Relaxed structures: Ba5In4S7Te4

The amount of Sr in Ba5In4S7Te4 was varied, by putting it in place of one Ba atom (site 1 of 3) in cells of 40 and 20 atoms. In each cell the atoms and the lattice relaxed.

Ba5In4S7Te4 (Imm2), relaxed in HSE06:
{"group": "Imm2", "cell": {"a": 4.397, "b": 39.478, "c": 7.428}, "sites": [["Ba", "2a", 0, 0, 0.0063], ["Ba", "4d", 0, 0.1135, 0.155], ["Ba", "4d", 0, 0.1836, 0.6544], ["In", "4d", 0, 0.302, 0.6302], ["In", "4d", 0, 0.4465, 0.0136], ["S", "2b", 0, 0.5, 0.1882], ["S", "4d", 0, 0.3409, 0.8837], ["S", "4d", 0, 0.3475, 0.4028], ["S", "4d", 0, 0.4478, 0.6821], ["Te", "4d", 0, 0.0887, 0.6513], ["Te", "4d", 0, 0.24, 0.0607]]}

Ba5In4S7Te4 (Imm2), relaxed in r2SCAN:
{"group": "Imm2", "cell": {"a": 4.411, "b": 39.485, "c": 7.43}, "sites": [["Ba", "2b", 0, 0.5, 0.0038], ["Ba", "4d", 0, 0.316, 0.6536], ["Ba", "4d", 0, 0.3866, 0.1541], ["In", "4d", 0, 0.0537, 0.0124], ["In", "4d", 0, 0.1978, 0.6315], ["S", "2a", 0, 0, 0.1861], ["S", "4d", 0, 0.0522, 0.6799], ["S", "4d", 0, 0.1526, 0.4019], ["S", "4d", 0, 0.1586, 0.8848], ["Te", "4d", 0, 0.2599, 0.0653], ["Te", "4d", 0, 0.4113, 0.6526]]}

Ba5In4S7Te4 (Imm2), relaxed in r2SCAN+SOC:
{"group": "Imm2", "cell": {"a": 4.411, "b": 39.486, "c": 7.428}, "sites": [["Ba", "2a", 0, 0, 0.9964], ["Ba", "4d", 0, 0.1134, 0.8458], ["Ba", "4d", 0, 0.184, 0.3463], ["In", "4d", 0, 0.3022, 0.3684], ["In", "4d", 0, 0.4463, 0.9878], ["S", "2b", 0, 0.5, 0.8141], ["S", "4d", 0, 0.3414, 0.1151], ["S", "4d", 0, 0.3474, 0.598], ["S", "4d", 0, 0.4478, 0.3203], ["Te", "4d", 0, 0.0887, 0.3475], ["Te", "4d", 0, 0.2401, 0.9346]]}

Sr substituting for Ba (site 1 of 3) in Ba5In4S7Te4 (Imm2), 10% Sr, relaxed in HSE06:
{"group": "Cm", "cell": {"a": 8.596, "b": 39.444, "c": 8.596, "beta": 118.72}, "sites": [["Ba", "2a", 0.4991, 0, 0.5009], ["Ba", "4b", 0.1733, 0.3167, 0.3266], ["Ba", "4b", 0.174, 0.1835, 0.826], ["Ba", "4b", 0.423, 0.1126, 0.577], ["Ba", "4b", 0.4235, 0.3874, 0.0765], ["In", "4b", 0.1852, 0.1976, 0.3139], ["In", "4b", 0.1862, 0.3024, 0.8147], ["In", "4b", 0.4907, 0.0527, 0.0067], ["In", "4b", 0.4933, 0.4473, 0.5093], ["S", "2a", 0.3859, 0, 0.0849], ["S", "2a", 0.4151, 0.5, 0.6141], ["S", "4b", 0.0581, 0.1585, 0.4406], ["S", "4b", 0.0594, 0.3415, 0.9418], ["S", "4b", 0.1531, 0.0506, 0.3356], ["S", "4b", 0.1644, 0.4494, 0.8469], ["S", "4b", 0.2994, 0.348, 0.7004], ["S", "4b", 0.2995, 0.152, 0.2006], ["Sr", "2a", 0.4902, 0.5, 0.0098], ["Te", "4b", 0.1723, 0.4125, 0.3277], ["Te", "4b", 0.1779, 0.0897, 0.8222], ["Te", "4b", 0.4696, 0.2398, 0.5303], ["Te", "4b", 0.4708, 0.2601, 0.0293]]}

Sr substituting for Ba (site 1 of 3) in Ba5In4S7Te4 (Imm2), 10% Sr, relaxed in PBEsol:
{"group": "Cm", "cell": {"a": 8.465, "b": 38.682, "c": 8.465, "beta": 118.33}, "sites": [["Ba", "2a", 0.0007, 0.5, 0.4993], ["Ba", "4b", 0.0773, 0.1127, 0.9227], ["Ba", "4b", 0.0776, 0.3875, 0.4223], ["Ba", "4b", 0.3263, 0.3157, 0.1737], ["Ba", "4b", 0.3267, 0.1839, 0.6733], ["In", "4b", 0.0065, 0.0536, 0.4905], ["In", "4b", 0.0095, 0.4464, 0.9935], ["In", "4b", 0.3146, 0.1979, 0.1849], ["In", "4b", 0.3151, 0.3022, 0.6854], ["S", "2a", 0.0855, 0, 0.3832], ["S", "2a", 0.1168, 0.5, 0.9145], ["S", "4b", 0.1991, 0.3489, 0.8008], ["S", "4b", 0.1992, 0.1511, 0.3009], ["S", "4b", 0.3332, 0.0508, 0.1562], ["S", "4b", 0.3438, 0.4492, 0.6668], ["S", "4b", 0.443, 0.1576, 0.0568], ["S", "4b", 0.4433, 0.3425, 0.5569], ["Sr", "2a", 0.0098, 0, 0.9902], ["Te", "4b", 0.0266, 0.2413, 0.973], ["Te", "4b", 0.0272, 0.2588, 0.4732], ["Te", "4b", 0.3256, 0.4087, 0.1744], ["Te", "4b", 0.33, 0.0893, 0.67]]}

Sr substituting for Ba (site 1 of 3) in Ba5In4S7Te4 (Imm2), 10% Sr, relaxed in r2SCAN:
{"group": "Cm", "cell": {"a": 8.604, "b": 39.45, "c": 8.604, "beta": 118.59}, "sites": [["Ba", "2a", 0.4993, 0, 0.5007], ["Ba", "4b", 0.0761, 0.1126, 0.9239], ["Ba", "4b", 0.0765, 0.3876, 0.4235], ["Ba", "4b", 0.3257, 0.3159, 0.1743], ["Ba", "4b", 0.3262, 0.1839, 0.6738], ["In", "4b", 0.0058, 0.0528, 0.4911], ["In", "4b", 0.0089, 0.4472, 0.9942], ["In", "4b", 0.3147, 0.1975, 0.1847], ["In", "4b", 0.3153, 0.3026, 0.6853], ["S", "2a", 0.083, 0, 0.3856], ["S", "2a", 0.1144, 0.5, 0.917], ["S", "4b", 0.1999, 0.3479, 0.7998], ["S", "4b", 0.2002, 0.1521, 0.3], ["S", "4b", 0.3345, 0.0506, 0.1542], ["S", "4b", 0.3458, 0.4494, 0.6655], ["S", "4b", 0.4413, 0.1581, 0.0578], ["S", "4b", 0.4422, 0.3419, 0.5586], ["Sr", "2a", 0.0087, 0, 0.9913], ["Te", "4b", 0.0318, 0.24, 0.9679], ["Te", "4b", 0.0325, 0.2601, 0.4678], ["Te", "4b", 0.3228, 0.4103, 0.1772], ["Te", "4b", 0.3281, 0.0874, 0.6719]]}

Sr substituting for Ba (site 1 of 3) in Ba5In4S7Te4 (Imm2), 20% Sr, relaxed in HSE06:
{"group": "Imm2", "cell": {"a": 4.364, "b": 39.411, "c": 7.365}, "sites": [["Ba", "4d", 0, 0.1118, 0.1522], ["Ba", "4d", 0, 0.1834, 0.651], ["In", "4d", 0, 0.3027, 0.6274], ["In", "4d", 0, 0.448, 0.0181], ["S", "2b", 0, 0.5, 0.2096], ["S", "4d", 0, 0.342, 0.8813], ["S", "4d", 0, 0.3484, 0.3995], ["S", "4d", 0, 0.4508, 0.6823], ["Sr", "2a", 0, 0, 0.0155], ["Te", "4d", 0, 0.0886, 0.6482], ["Te", "4d", 0, 0.2398, 0.0585]]}

Sr substituting for Ba (site 1 of 3) in Ba5In4S7Te4 (Imm2), 20% Sr, relaxed in PBEsol:
{"group": "Imm2", "cell": {"a": 4.323, "b": 38.644, "c": 7.241}, "sites": [["Ba", "4d", 0, 0.1118, 0.1537], ["Ba", "4d", 0, 0.1841, 0.6514], ["In", "4d", 0, 0.3024, 0.6284], ["In", "4d", 0, 0.4471, 0.0179], ["S", "2b", 0, 0.5, 0.2131], ["S", "4d", 0, 0.3429, 0.8851], ["S", "4d", 0, 0.3493, 0.3969], ["S", "4d", 0, 0.4506, 0.6768], ["Sr", "2a", 0, 0, 0.015], ["Te", "4d", 0, 0.0903, 0.6539], ["Te", "4d", 0, 0.2412, 0.0528]]}

Sr substituting for Ba (site 1 of 3) in Ba5In4S7Te4 (Imm2), 20% Sr, relaxed in r2SCAN:
{"group": "Imm2", "cell": {"a": 4.376, "b": 39.423, "c": 7.368}, "sites": [["Ba", "4d", 0, 0.1117, 0.1514], ["Ba", "4d", 0, 0.1839, 0.6502], ["In", "4d", 0, 0.3029, 0.6287], ["In", "4d", 0, 0.4479, 0.0167], ["S", "2b", 0, 0.5, 0.2085], ["S", "4d", 0, 0.3424, 0.8824], ["S", "4d", 0, 0.3483, 0.3986], ["S", "4d", 0, 0.4508, 0.68], ["Sr", "2a", 0, 0, 0.0129], ["Te", "4d", 0, 0.0885, 0.6491], ["Te", "4d", 0, 0.2399, 0.0632]]}

Sr substituting for Ba (site 1 of 3) in Ba5In4S7Te4 (Imm2), 20% Sr, relaxed in r2SCAN+SOC:
{"group": "Imm2", "cell": {"a": 4.376, "b": 39.422, "c": 7.367}, "sites": [["Ba", "4d", 0, 0.1117, 0.8485], ["Ba", "4d", 0, 0.1839, 0.3497], ["In", "4d", 0, 0.3029, 0.3713], ["In", "4d", 0, 0.4479, 0.9835], ["S", "2b", 0, 0.5, 0.7917], ["S", "4d", 0, 0.3424, 0.1175], ["S", "4d", 0, 0.3483, 0.6014], ["S", "4d", 0, 0.4508, 0.3202], ["Sr", "2a", 0, 0, 0.9873], ["Te", "4d", 0, 0.0885, 0.3508], ["Te", "4d", 0, 0.2399, 0.9366]]}
